Relaxed structures: ZrMo3Te8

A uniaxial stress strained ZrMo3Te8 along [001]. Positive strain is tensile. Indices refer to the conventional cell of the ordered crystal (Pm). The atoms and the rest of the lattice relaxed, so that the only stress is the imposed one.

ZrMo3Te8 (Pm), -1.2% uniaxial strain along [001], relaxed in rVV10:
{"group": "Pm", "cell": {"a": 6.66, "b": 3.597, "c": 13.578, "beta": 93.43}, "sites": [["Mo", "1a", 0.3201, 0, 0.5036], ["Mo", "1a", 0.8109, 0, 0.9936], ["Mo", "1b", 0.1714, 0.5, 0.0079], ["Te", "1a", 0.0872, 0, 0.1521], ["Te", "1a", 0.4054, 0, 0.897], ["Te", "1a", 0.5562, 0, 0.3404], ["Te", "1a", 0.9646, 0, 0.615], ["Te", "1b", 0.0789, 0.5, 0.3898], ["Te", "1b", 0.4331, 0.5, 0.6533], ["Te", "1b", 0.5768, 0.5, 0.103], ["Te", "1b", 0.8966, 0.5, 0.8494], ["Zr", "1b", 0.6988, 0.5, 0.4949]]}

ZrMo3Te8 (Pm), +1.2% uniaxial strain along [001], relaxed in rVV10:
{"group": "Pm", "cell": {"a": 6.633, "b": 3.573, "c": 13.909, "beta": 94.03}, "sites": [["Mo", "1a", 0.3188, 0, 0.5025], ["Mo", "1a", 0.8108, 0, 0.994], ["Mo", "1b", 0.1715, 0.5, 0.0082], ["Te", "1a", 0.0898, 0, 0.1499], ["Te", "1a", 0.4033, 0, 0.8983], ["Te", "1a", 0.5535, 0, 0.3427], ["Te", "1a", 0.9662, 0, 0.6157], ["Te", "1b", 0.0768, 0.5, 0.389], ["Te", "1b", 0.4359, 0.5, 0.6499], ["Te", "1b", 0.5789, 0.5, 0.1024], ["Te", "1b", 0.8934, 0.5, 0.8523], ["Zr", "1b", 0.7011, 0.5, 0.4952]]}

ZrMo3Te8 (Pm), +2.4% uniaxial strain along [001], relaxed in rVV10:
{"group": "Pm", "cell": {"a": 6.616, "b": 3.564, "c": 14.074, "beta": 94.38}, "sites": [["Mo", "1a", 0.3185, 0, 0.5018], ["Mo", "1a", 0.81, 0, 0.9942], ["Mo", "1b", 0.1707, 0.5, 0.0083], ["Te", "1a", 0.0909, 0, 0.1487], ["Te", "1a", 0.4013, 0, 0.8989], ["Te", "1a", 0.5532, 0, 0.3441], ["Te", "1a", 0.9679, 0, 0.6165], ["Te", "1b", 0.0764, 0.5, 0.3883], ["Te", "1b", 0.4377, 0.5, 0.6479], ["Te", "1b", 0.5794, 0.5, 0.1022], ["Te", "1b", 0.8903, 0.5, 0.8537], ["Zr", "1b", 0.7036, 0.5, 0.4954]]}

ZrMo3Te8 (Pm), +2.4% uniaxial strain along [001], other dimensions held, relaxed in rVV10:
{"group": "Pm", "cell": {"a": 6.648, "b": 3.583, "c": 14.08, "beta": 93.73}, "sites": [["Mo", "1a", 0.3204, 0, 0.5021], ["Mo", "1a", 0.8092, 0, 0.9944], ["Mo", "1b", 0.1691, 0.5, 0.0083], ["Te", "1a", 0.0868, 0, 0.1482], ["Te", "1a", 0.4023, 0, 0.8995], ["Te", "1a", 0.5574, 0, 0.3445], ["Te", "1a", 0.9664, 0, 0.6148], ["Te", "1b", 0.0807, 0.5, 0.3897], ["Te", "1b", 0.4355, 0.5, 0.6475], ["Te", "1b", 0.576, 0.5, 0.1016], ["Te", "1b", 0.8923, 0.5, 0.8543], ["Zr", "1b", 0.704, 0.5, 0.4951]]}
